Relaxed structures: BeZn2S2Se

Films of BeZn2S2Se with (010) faces were cut to different thicknesses. Each has the bulk's composition, and bare surfaces. Indices refer to the conventional cell of the ordered crystal (Imm2). The in-plane lattice was held at the bulk's, and all atoms relaxed.

BeZn2S2Se (Imm2), relaxed in r2SCAN (VASP):
{"group": "Imm2", "cell": {"a": 3.754, "b": 11.184, "c": 5.341}, "sites": [["Be", "2b", 0, 0.5, 0.0181], ["S", "4d", 0, 0.3425, 0.2342], ["Se", "2a", 0, 0, 0.2807], ["Zn", "4d", 0, 0.1691, 0.9915]]}

The (010) surface of BeZn2S2Se (Imm2), 5.6 Å film, relaxed in r2SCAN (VASP):
6
Lattice="3.7545 0 0 0 5.3409 0 0 0 16.7572" pbc="T T F"
S 0 4.07 6.516
Zn 1.877 2.895 6.87
Se 1.877 1.026 8.379
Be 0 5.072 8.379
Zn 1.877 2.895 9.887
S 0 4.07 10.241

The (010) surface of BeZn2S2Se (Imm2), 5.6 Å film, relaxed in PBEsol (GPAW):
6
Lattice="3.7332 0 0 0 5.3076 0 0 0 16.7572" pbc="T T F"
S 0 4.053 6.51
Zn 1.867 2.88 6.892
Se 1.867 1.007 8.379
Be 0 5.031 8.379
Zn 1.867 2.88 9.865
S 0 4.053 10.247

The (010) surface of BeZn2S2Se (Imm2), 11.1 Å film, relaxed in r2SCAN (VASP):
12
Lattice="3.7545 0 0 0 5.3409 0 0 0 22.3183" pbc="T T F"
S 0 4.124 6.486
Zn 1.877 2.981 6.929
Be 0 5.165 8.284
Se 1.877 1.093 8.375
S 0 4.024 10.099
Zn 1.877 2.642 10.284
Zn 0 5.312 12.034
S 1.877 1.353 12.22
Se 0 3.764 13.944
Be 1.877 2.495 14.035
Zn 0 0.31 15.389
S 1.877 1.453 15.832

The (010) surface of BeZn2S2Se (Imm2), 11.1 Å film, relaxed in PBEsol (GPAW):
12
Lattice="3.7332 0 0 0 5.3076 0 0 0 22.3183" pbc="T T F"
S 0 4.108 6.49
Zn 1.867 2.97 6.96
Be 0 5.13 8.297
Se 1.867 1.081 8.392
S 0 3.994 10.101
Zn 1.867 2.62 10.293
Zn 0 5.274 12.025
S 1.867 1.34 12.217
Se 0 3.735 13.926
Be 1.867 2.476 14.021
Zn 0 0.316 15.359
S 1.867 1.454 15.829

The (010) surface of BeZn2S2Se (Imm2), 16.7 Å film, relaxed in r2SCAN (VASP):
18
Lattice="3.7545 0 0 0 5.3409 0 0 0 27.8795" pbc="T T F"
S 0 4.146 6.473
Zn 1.877 2.998 6.907
Be 0 5.188 8.273
Se 1.877 1.116 8.356
S 0 4.053 10.092
Zn 1.877 2.672 10.258
Zn 0 5.336 12.044
S 1.877 1.371 12.184
Be 1.877 2.529 13.94
Se 0 3.796 13.94
S 1.877 1.371 15.696
Zn 0 5.336 15.836
Zn 1.877 2.672 17.621
S 0 4.053 17.787
Se 1.877 1.116 19.523
Be 0 5.188 19.607
Zn 1.877 2.998 20.973
S 0 4.146 21.406

The (010) surface of BeZn2S2Se (Imm2), 16.7 Å film, relaxed in PBEsol (GPAW):
18
Lattice="3.7332 0 0 0 5.3076 0 0 0 27.8795" pbc="T T F"
S 0 4.134 6.489
Zn 1.867 2.994 6.952
Be 0 5.154 8.298
Se 1.867 1.106 8.383
S 0 4.023 10.106
Zn 1.867 2.65 10.274
Zn 0 5.297 12.046
S 1.867 1.357 12.19
Be 1.867 2.511 13.94
Se 0 3.769 13.94
S 1.867 1.357 15.69
Zn 0 5.297 15.833
Zn 1.867 2.65 17.605
S 0 4.023 17.773
Se 1.867 1.106 19.497
Be 0 5.154 19.581
Zn 1.867 2.994 20.927
S 0 4.134 21.391

The (010) surface of BeZn2S2Se (Imm2), 22.2 Å film, relaxed in r2SCAN (VASP):
24
Lattice="3.7545 0 0 0 5.3409 0 0 0 33.4407" pbc="T T F"
S 0 4.171 6.461
Zn 1.877 3.03 6.903
Se 1.877 1.136 8.342
Be 0 5.208 8.262
S 0 4.064 10.078
Zn 1.877 2.679 10.25
Zn 0 0 12.03
S 1.877 1.376 12.174
Be 1.877 2.533 13.931
Se 0 3.8 13.924
S 1.877 1.377 15.689
Zn 0 0.002 15.814
Zn 1.877 2.673 17.627
S 0 4.047 17.752
Se 1.877 1.129 19.516
Be 0 5.203 19.51
S 0 4.047 21.267
Zn 1.877 2.671 21.41
Zn 0 0.009 23.191
S 1.877 1.393 23.362
Se 0 3.806 25.098
Be 1.877 2.538 25.179
Zn 0 0.359 26.538
S 1.877 1.5 26.98

The (010) surface of BeZn2S2Se (Imm2), 22.2 Å film, relaxed in PBEsol (GPAW):
24
Lattice="3.7332 0 0 0 5.3076 0 0 0 33.4407" pbc="T T F"
S 0 4.146 6.484
Zn 1.867 3.007 6.948
Be 0 5.166 8.293
Se 1.867 1.118 8.379
S 0 4.035 10.101
Zn 1.867 2.662 10.272
Zn 0 0.002 12.039
S 1.867 1.369 12.188
Be 1.867 2.523 13.94
Se 0 3.781 13.931
S 1.867 1.375 15.695
Zn 0 0.008 15.814
Zn 1.867 2.662 17.627
S 0 4.028 17.746
Se 1.867 1.127 19.51
Be 0 5.177 19.5
S 0 4.023 21.252
Zn 1.867 2.656 21.401
Zn 0 0.008 23.169
S 1.867 1.381 23.34
Be 1.867 2.513 25.147
Se 0 3.772 25.061
Zn 0 0.353 26.492
S 1.867 1.492 26.956
